Relaxed structures: PdAs2

One point defect at a time was put into PdAs2: Pd vacancy; Pd interstitial. The perfect cell has 24 atoms. Its lattice was held, and the atoms relaxed.

A neutral Pd vacancy in PdAs2 (Pa-3), 24-atom cell, relaxed in PBE (VASP):
{"group": "R-3", "cell": {"a": 8.59, "c": 21.041}, "sites": [["As", "6c", 0, 0, 0.1916], ["As", "6c", 0, 0, 0.3079], ["As", "18f", 0.0046, 0.244, 0.0582], ["As", "18f", 0.0178, 0.2607, 0.5648], ["Pd", "3b", 0, 0, 0.5], ["Pd", "9d", 0, 0.5, 0.5], ["Pd", "9e", 0, 0.5, 0]]}

A neutral Pd interstitial in PdAs2 (Pa-3), 24-atom cell, relaxed in PBE (VASP):
25
Lattice="6.0739 0 6.0739 0 6.0739 6.0739 0 -6.0739 6.0739" pbc="T T T"
As 0.741 -0.647 2.26
Pd 0.012 -2.963 2.981
Pd 1.556 1.718 4.55
As 0.694 -2.348 5.294
As 2.404 -0.267 5.401
As 0.725 3.893 5.377
Pd 0.021 -5.921 6.038
As 4.04 -0.83 7.037
As 2.311 2.38 8.304
As 2.394 -3.649 8.383
As 0.714 -0.612 8.388
Pd 3.025 0.087 9.109
As 3.795 -2.232 9.832
As 5.374 0.756 9.788
As 3.767 3.722 9.757
As 2.313 0.801 11.384
Pd 3.073 3.042 12.107
Pd 3.097 -2.815 12.174
Pd 6.032 0.007 12.156
As 3.76 -0.564 12.847
As 5.397 2.402 12.833
As 5.315 -3.655 12.865
Pd 6.055 -2.896 15.097
Pd 3.084 -0.004 15.134
As 5.358 0.803 15.861
